Relaxed structures: CrB2

Films of CrB2 with (11-20) faces were cut to different thicknesses. Each has the bulk's composition, and bare surfaces. The in-plane lattice was held at the bulk's, and all atoms relaxed.

The (11-20) surface of CrB2 (P6/mmm), 4.4 Å film, spin-polarized, relaxed in PBEsol (VASP):
9
Lattice="2.9316 0 0 0 5.1198 0 0 0 15.958" pbc="T T F"
B 1.466 0.851 6.445
B 1.466 4.268 6.445
Cr 0 2.56 6.69
Cr 0 0 7.979
B 1.466 1.673 7.979
B 1.466 3.447 7.979
Cr 0 2.56 9.268
B 1.466 0.851 9.513
B 1.466 4.268 9.513

The (11-20) surface of CrB2 (P6/mmm), 5.9 Å film, spin-polarized, relaxed in PBEsol (VASP):
12
Lattice="2.9316 0 0 0 5.1198 0 0 0 17.4369" pbc="T T F"
B 1.466 0.837 6.433
B 1.466 4.283 6.433
Cr 0 2.56 6.701
Cr 0 0 8.036
B 1.466 1.687 7.95
B 1.466 3.432 7.95
Cr 0 2.56 9.401
B 1.466 0.873 9.487
B 1.466 4.247 9.487
Cr 0 0 10.736
B 1.466 1.723 11.004
B 1.466 3.397 11.004

The (11-20) surface of CrB2 (P6/mmm), 7.4 Å film, spin-polarized, relaxed in PBEsol (VASP):
15
Lattice="2.9316 0 0 0 5.1198 0 0 0 18.9159" pbc="T T F"
B 1.466 0.841 6.423
B 1.466 4.279 6.423
Cr 0 2.56 6.694
B 1.466 1.693 7.946
B 1.466 3.426 7.946
Cr 0 0 8.031
B 1.466 0.858 9.458
Cr 0 2.56 9.458
B 1.466 4.262 9.458
Cr 0 0 10.885
B 1.466 1.693 10.97
B 1.466 3.426 10.97
Cr 0 2.56 12.222
B 1.466 0.841 12.493
B 1.466 4.279 12.493
